Relaxed structures: YScSi2O7

In YScSi2O7, every Sc atom was replaced by Al or In. Each began in the structure of YScSi2O7, and the atoms and the lattice relaxed within its symmetry.

YAlSi2O7 (C2), held on the lattice of YScSi2O7, relaxed in PBE (VASP):
{"group": "C2", "cell": {"a": 6.75, "b": 8.776, "c": 4.735, "beta": 101.88}, "sites": [["Al", "2a", 0, 0.3241, 0], ["O", "2b", 0, 0.9418, 0.5], ["O", "4c", 0.1174, 0.5005, 0.2799], ["O", "4c", 0.1921, 0.1616, 0.225], ["O", "4c", 0.2335, 0.356, 0.808], ["Si", "4c", 0.2166, 0.9975, 0.4066], ["Y", "2a", 0, 0.7028, 0]]}
